Relaxed structures: MgCN2

Superlattices of MgCN2 and CdCN2 were built with (0001) interfaces. Each has n planes of Mg and then n of Cd, and n was varied. Each stands free: its atoms and lattice relaxed, so the two kinds of layer share one in-plane lattice. The two pure crystals are given unstrained, in the same structure.

MgCN2 (R-3m), relaxed in MS2 (VASP):
{"group": "R-3m", "cell": {"a": 3.251, "c": 14.116}, "sites": [["C", "3b", 0, 0, 0.5], ["Mg", "3a", 0, 0, 0], ["N", "6c", 0, 0, 0.4131]]}

MgCN2 (R-3m), relaxed in vdW-DF (SIESTA):
{"group": "R-3m", "cell": {"a": 3.331, "c": 14.396}, "sites": [["C", "3b", 0, 0, 0.5], ["Mg", "3a", 0, 0, 0], ["N", "6c", 0, 0, 0.4128]]}

MgCdC2N4 (R-3m), 1 + 1 superlattice, relaxed in r2SCAN (VASP):
{"group": "R-3m", "cell": {"a": 3.403, "c": 28.907}, "sites": [["C", "6c", 0, 0, 0.2469], ["Cd", "3a", 0, 0, 0], ["Mg", "3b", 0, 0, 0.5], ["N", "6c", 0, 0, 0.2043], ["N", "6c", 0, 0, 0.2893]]}

MgCdC2N4 (R-3m), 1 + 1 superlattice, relaxed in PBEsol (VASP):
{"group": "R-3m", "cell": {"a": 3.394, "c": 28.852}, "sites": [["C", "6c", 0, 0, 0.2471], ["Cd", "3a", 0, 0, 0], ["Mg", "3b", 0, 0, 0.5], ["N", "6c", 0, 0, 0.2043], ["N", "6c", 0, 0, 0.2898]]}

MgCdC2N4 (R-3m), 1 + 1 superlattice, relaxed in LDA (Quantum ESPRESSO):
{"group": "R-3m", "cell": {"a": 3.341, "c": 28.687}, "sites": [["C", "6c", 0, 0, 0.2471], ["Cd", "3a", 0, 0, 0], ["Mg", "3b", 0, 0, 0.5], ["N", "6c", 0, 0, 0.2043], ["N", "6c", 0, 0, 0.2898]]}

MgCdC2N4 (R-3m), 1 + 1 superlattice, relaxed in MS2 (VASP):
{"group": "R-3m", "cell": {"a": 3.404, "c": 28.851}, "sites": [["C", "6c", 0, 0, 0.2469], ["Cd", "3a", 0, 0, 0], ["Mg", "3b", 0, 0, 0.5], ["N", "6c", 0, 0, 0.2043], ["N", "6c", 0, 0, 0.2895]]}

MgCdC2N4 (R-3m), 1 + 1 superlattice, relaxed in vdW-DF (SIESTA):
{"group": "R-3m", "cell": {"a": 3.489, "c": 29.391}, "sites": [["C", "6c", 0, 0, 0.247], ["Cd", "3a", 0, 0, 0], ["Mg", "3b", 0, 0, 0.5], ["N", "6c", 0, 0, 0.2041], ["N", "6c", 0, 0, 0.2897]]}

MgCdC2N4 (R-3m), 2 + 2 superlattice, relaxed in r2SCAN (VASP):
{"group": "R-3m", "cell": {"a": 3.403, "c": 57.824}, "sites": [["C", "3a", 0, 0, 0], ["C", "3b", 0, 0, 0.5], ["C", "6c", 0, 0, 0.2531], ["Cd", "6c", 0, 0, 0.1235], ["Mg", "6c", 0, 0, 0.3735], ["N", "6c", 0, 0, 0.0213], ["N", "6c", 0, 0, 0.2318], ["N", "6c", 0, 0, 0.2743], ["N", "6c", 0, 0, 0.4788]]}

MgCdC2N4 (R-3m), 2 + 2 superlattice, relaxed in PBEsol (VASP):
{"group": "R-3m", "cell": {"a": 3.394, "c": 57.72}, "sites": [["C", "3a", 0, 0, 0], ["C", "3b", 0, 0, 0.5], ["C", "6c", 0, 0, 0.2528], ["Cd", "6c", 0, 0, 0.1236], ["Mg", "6c", 0, 0, 0.3736], ["N", "6c", 0, 0, 0.0214], ["N", "6c", 0, 0, 0.2315], ["N", "6c", 0, 0, 0.2742], ["N", "6c", 0, 0, 0.4786]]}

MgCdC2N4 (R-3m), 2 + 2 superlattice, relaxed in vdW-DF (SIESTA):
{"group": "R-3m", "cell": {"a": 3.489, "c": 58.797}, "sites": [["C", "3a", 0, 0, 0], ["C", "3b", 0, 0, 0.5], ["C", "6c", 0, 0, 0.2529], ["Cd", "6c", 0, 0, 0.1235], ["Mg", "6c", 0, 0, 0.3736], ["N", "6c", 0, 0, 0.0214], ["N", "6c", 0, 0, 0.2316], ["N", "6c", 0, 0, 0.2744], ["N", "6c", 0, 0, 0.4786]]}

CdCN2 (R-3m), relaxed in vdW-DF (SIESTA):
{"group": "R-3m", "cell": {"a": 3.652, "c": 14.804}, "sites": [["C", "3b", 0, 0, 0.5], ["Cd", "3a", 0, 0, 0], ["N", "6c", 0, 0, 0.4148]]}
